Relaxed structures: RuCu3Al8

In RuCu3Al8, one Cu atom in 6 was replaced by Li, Zn or Pd. All runs used one cell of 24 atoms, in which the atoms and the lattice relaxed.

RuCu3Al8 (Pm-3m), relaxed in BEEF-vdW (VASP):
{"group": "Pm-3m", "cell": {"a": 5.839}, "sites": [["Al", "8g", 0.2512, 0.2512, 0.2512], ["Cu", "3d", 0, 0, 0.5], ["Ru", "1b", 0.5, 0.5, 0.5]]}

RuCu3Al8 (Pm-3m), relaxed in r2SCAN+SOC (our DFT code):
{"group": "Pm-3m", "cell": {"a": 5.778}, "sites": [["Al", "8g", 0.2507, 0.2507, 0.2507], ["Cu", "3d", 0, 0, 0.5], ["Ru", "1b", 0.5, 0.5, 0.5]]}

RuCu3Al8 (Pm-3m), relaxed in HSEsol (our DFT code):
{"group": "Pm-3m", "cell": {"a": 5.759}, "sites": [["Al", "8g", 0.252, 0.252, 0.252], ["Cu", "3d", 0, 0, 0.5], ["Ru", "1b", 0.5, 0.5, 0.5]]}

RuCu3Al8 (Pm-3m), relaxed in optB88-vdW (CP2K):
{"group": "Pm-3m", "cell": {"a": 5.84}, "sites": [["Al", "8g", 0.2512, 0.2512, 0.2512], ["Cu", "3d", 0, 0, 0.5], ["Ru", "1b", 0.5, 0.5, 0.5]]}

Li substituting for Cu in RuCu3Al8 (Pm-3m), 1 in 6, relaxed in r2SCAN (our DFT code):
{"group": "I4/mmm", "cell": {"a": 8.183, "c": 11.705}, "sites": [["Al", "16n", 0, 0.2492, 0.3768], ["Al", "16n", 0, 0.2609, 0.131], ["Cu", "2b", 0, 0, 0.5], ["Cu", "8f", 0.25, 0.25, 0.25], ["Li", "2a", 0, 0, 0], ["Ru", "4c", 0, 0.5, 0]]}

Li substituting for Cu in RuCu3Al8 (Pm-3m), 1 in 6, relaxed in PBEsol (our DFT code):
{"group": "I4/mmm", "cell": {"a": 8.167, "c": 11.664}, "sites": [["Al", "16n", 0, 0.2493, 0.3766], ["Al", "16n", 0, 0.2586, 0.1296], ["Cu", "2b", 0, 0, 0.5], ["Cu", "8f", 0.25, 0.25, 0.25], ["Li", "2a", 0, 0, 0], ["Ru", "4c", 0, 0.5, 0]]}

Li substituting for Cu in RuCu3Al8 (Pm-3m), 1 in 6, relaxed in BEEF-vdW (VASP):
{"group": "I4/mmm", "cell": {"a": 8.259, "c": 11.792}, "sites": [["Al", "16n", 0, 0.2503, 0.3764], ["Al", "16n", 0, 0.2562, 0.1278], ["Cu", "2b", 0, 0, 0.5], ["Cu", "8f", 0.25, 0.25, 0.25], ["Li", "2a", 0, 0, 0], ["Ru", "4c", 0, 0.5, 0]]}

Li substituting for Cu in RuCu3Al8 (Pm-3m), 1 in 6, relaxed in r2SCAN+SOC (our DFT code):
{"group": "I4/mmm", "cell": {"a": 8.184, "c": 11.704}, "sites": [["Al", "16n", 0, 0.2491, 0.3767], ["Al", "16n", 0, 0.2608, 0.1311], ["Cu", "2b", 0, 0, 0.5], ["Cu", "8f", 0.25, 0.25, 0.25], ["Li", "2a", 0, 0, 0], ["Ru", "4c", 0, 0.5, 0]]}

Li substituting for Cu in RuCu3Al8 (Pm-3m), 1 in 6, relaxed in HSE06 (our DFT code):
{"group": "I4/mmm", "cell": {"a": 8.211, "c": 11.719}, "sites": [["Al", "16n", 0, 0.2502, 0.3776], ["Al", "16n", 0, 0.2615, 0.1293], ["Cu", "2b", 0, 0, 0.5], ["Cu", "8f", 0.25, 0.25, 0.25], ["Li", "2a", 0, 0, 0], ["Ru", "4c", 0, 0.5, 0]]}

Li substituting for Cu in RuCu3Al8 (Pm-3m), 1 in 6, relaxed in HSEsol (our DFT code):
{"group": "I4/mmm", "cell": {"a": 8.158, "c": 11.647}, "sites": [["Al", "16n", 0, 0.2498, 0.3776], ["Al", "16n", 0, 0.2616, 0.1299], ["Cu", "2b", 0, 0, 0.5], ["Cu", "8f", 0.25, 0.25, 0.25], ["Li", "2a", 0, 0, 0], ["Ru", "4c", 0, 0.5, 0]]}

Zn substituting for Cu in RuCu3Al8 (Pm-3m), 1 in 6, relaxed in r2SCAN (our DFT code):
{"group": "I4/mmm", "cell": {"a": 8.203, "c": 11.584}, "sites": [["Al", "16n", 0, 0.2495, 0.124], ["Al", "16n", 0, 0.2569, 0.3721], ["Cu", "2a", 0, 0, 0], ["Cu", "8f", 0.25, 0.25, 0.25], ["Ru", "4c", 0, 0.5, 0], ["Zn", "2b", 0, 0, 0.5]]}

Zn substituting for Cu in RuCu3Al8 (Pm-3m), 1 in 6, relaxed in PBEsol (our DFT code):
{"group": "I4/mmm", "cell": {"a": 8.189, "c": 11.565}, "sites": [["Al", "16n", 0, 0.2495, 0.124], ["Al", "16n", 0, 0.2568, 0.3721], ["Cu", "2a", 0, 0, 0], ["Cu", "8f", 0.25, 0.25, 0.25], ["Ru", "4c", 0, 0.5, 0], ["Zn", "2b", 0, 0, 0.5]]}

Zn substituting for Cu in RuCu3Al8 (Pm-3m), 1 in 6, relaxed in BEEF-vdW (VASP):
{"group": "I4/mmm", "cell": {"a": 8.294, "c": 11.703}, "sites": [["Al", "16n", 0, 0.2501, 0.1238], ["Al", "16n", 0, 0.2575, 0.3723], ["Cu", "2a", 0, 0, 0], ["Cu", "8f", 0.25, 0.25, 0.25], ["Ru", "4c", 0, 0.5, 0], ["Zn", "2b", 0, 0, 0.5]]}

Zn substituting for Cu in RuCu3Al8 (Pm-3m), 1 in 6, relaxed in r2SCAN+SOC (our DFT code):
{"group": "I4/mmm", "cell": {"a": 8.203, "c": 11.584}, "sites": [["Al", "16n", 0, 0.2496, 0.124], ["Al", "16n", 0, 0.2569, 0.3721], ["Cu", "2a", 0, 0, 0], ["Cu", "8f", 0.25, 0.25, 0.25], ["Ru", "4c", 0, 0.5, 0], ["Zn", "2b", 0, 0, 0.5]]}

Zn substituting for Cu in RuCu3Al8 (Pm-3m), 1 in 6, relaxed in HSE06 (our DFT code):
{"group": "I4/mmm", "cell": {"a": 8.243, "c": 11.605}, "sites": [["Al", "16n", 0, 0.251, 0.1232], ["Al", "16n", 0, 0.2592, 0.3727], ["Cu", "2a", 0, 0, 0], ["Cu", "8f", 0.25, 0.25, 0.25], ["Ru", "4c", 0, 0.5, 0], ["Zn", "2b", 0, 0, 0.5]]}

Zn substituting for Cu in RuCu3Al8 (Pm-3m), 1 in 6, relaxed in HSEsol (our DFT code):
{"group": "I4/mmm", "cell": {"a": 8.185, "c": 11.529}, "sites": [["Al", "16n", 0, 0.2506, 0.1234], ["Al", "16n", 0, 0.2585, 0.3726], ["Cu", "2a", 0, 0, 0], ["Cu", "8f", 0.25, 0.25, 0.25], ["Ru", "4c", 0, 0.5, 0], ["Zn", "2b", 0, 0, 0.5]]}

Pd substituting for Cu in RuCu3Al8 (Pm-3m), 1 in 6, relaxed in r2SCAN (our DFT code):
{"group": "I4/mmm", "cell": {"a": 8.183, "c": 11.632}, "sites": [["Al", "16n", 0, 0.2499, 0.3756], ["Al", "16n", 0, 0.255, 0.127], ["Cu", "2b", 0, 0, 0.5], ["Cu", "8f", 0.25, 0.25, 0.25], ["Pd", "2a", 0, 0, 0], ["Ru", "4c", 0, 0.5, 0]]}

Pd substituting for Cu in RuCu3Al8 (Pm-3m), 1 in 6, relaxed in PBEsol (our DFT code):
{"group": "I4/mmm", "cell": {"a": 8.17, "c": 11.609}, "sites": [["Al", "16n", 0, 0.2498, 0.3755], ["Al", "16n", 0, 0.2547, 0.1269], ["Cu", "2b", 0, 0, 0.5], ["Cu", "8f", 0.25, 0.25, 0.25], ["Pd", "2a", 0, 0, 0], ["Ru", "4c", 0, 0.5, 0]]}

Pd substituting for Cu in RuCu3Al8 (Pm-3m), 1 in 6, relaxed in BEEF-vdW (VASP):
{"group": "I4/mmm", "cell": {"a": 8.269, "c": 11.756}, "sites": [["Al", "16n", 0, 0.2502, 0.3757], ["Al", "16n", 0, 0.2553, 0.1267], ["Cu", "2b", 0, 0, 0.5], ["Cu", "8f", 0.25, 0.25, 0.25], ["Pd", "2a", 0, 0, 0], ["Ru", "4c", 0, 0.5, 0]]}

Pd substituting for Cu in RuCu3Al8 (Pm-3m), 1 in 6, relaxed in r2SCAN+SOC (our DFT code):
{"group": "I4/mmm", "cell": {"a": 8.185, "c": 11.627}, "sites": [["Al", "16n", 0, 0.2498, 0.3756], ["Al", "16n", 0, 0.255, 0.127], ["Cu", "2b", 0, 0, 0.5], ["Cu", "8f", 0.25, 0.25, 0.25], ["Pd", "2a", 0, 0, 0], ["Ru", "4c", 0, 0.5, 0]]}

Pd substituting for Cu in RuCu3Al8 (Pm-3m), 1 in 6, relaxed in HSE06 (our DFT code):
{"group": "I4/mmm", "cell": {"a": 8.206, "c": 11.659}, "sites": [["Al", "16n", 0, 0.2512, 0.3762], ["Al", "16n", 0, 0.2557, 0.1256], ["Cu", "2b", 0, 0, 0.5], ["Cu", "8f", 0.25, 0.25, 0.25], ["Pd", "2a", 0, 0, 0], ["Ru", "4c", 0, 0.5, 0]]}

Pd substituting for Cu in RuCu3Al8 (Pm-3m), 1 in 6, relaxed in HSEsol (our DFT code):
{"group": "I4/mmm", "cell": {"a": 8.153, "c": 11.582}, "sites": [["Al", "16n", 0, 0.2508, 0.3761], ["Al", "16n", 0, 0.2555, 0.1259], ["Cu", "2b", 0, 0, 0.5], ["Cu", "8f", 0.25, 0.25, 0.25], ["Pd", "2a", 0, 0, 0], ["Ru", "4c", 0, 0.5, 0]]}

Pd substituting for Cu in RuCu3Al8 (Pm-3m), 1 in 6, relaxed in optB88-vdW (CP2K):
{"group": "I4/mmm", "cell": {"a": 8.275, "c": 11.738}, "sites": [["Al", "16n", 0, 0.2503, 0.3758], ["Al", "16n", 0, 0.2548, 0.1263], ["Cu", "2b", 0, 0, 0.5], ["Cu", "8f", 0.25, 0.25, 0.25], ["Pd", "2a", 0, 0, 0], ["Ru", "4c", 0, 0.5, 0]]}
